Relaxed structures: WMoN2

Films of WMoN2 with (11-20) faces were cut to different thicknesses. Each has the bulk's composition, and bare surfaces. The in-plane lattice was held at the bulk's, and all atoms relaxed.

The (11-20) surface of WMoN2 (P3m1), 7.4 Å film, relaxed in PBE (VASP):
20
Lattice="6.3577 0 0 0 5.0891 0 0 0 18.8912" pbc="T T F"
N 0.972 4.279 6.318
N 4.156 0.786 6.384
Mo 6.079 0.682 6.723
W 2.864 4.393 6.728
W 2.988 1.625 7.929
N 0.963 1.761 7.925
N 4.154 3.342 7.925
Mo 6.19 3.491 7.92
N 4.12 0.908 9.446
Mo 6.168 0.868 9.446
N 0.918 4.175 9.446
W 2.952 4.224 9.446
W 2.988 1.625 10.962
N 0.963 1.761 10.967
N 4.154 3.342 10.966
Mo 6.19 3.491 10.972
Mo 6.079 0.682 12.168
W 2.864 4.393 12.163
N 4.156 0.786 12.507
N 0.972 4.279 12.573
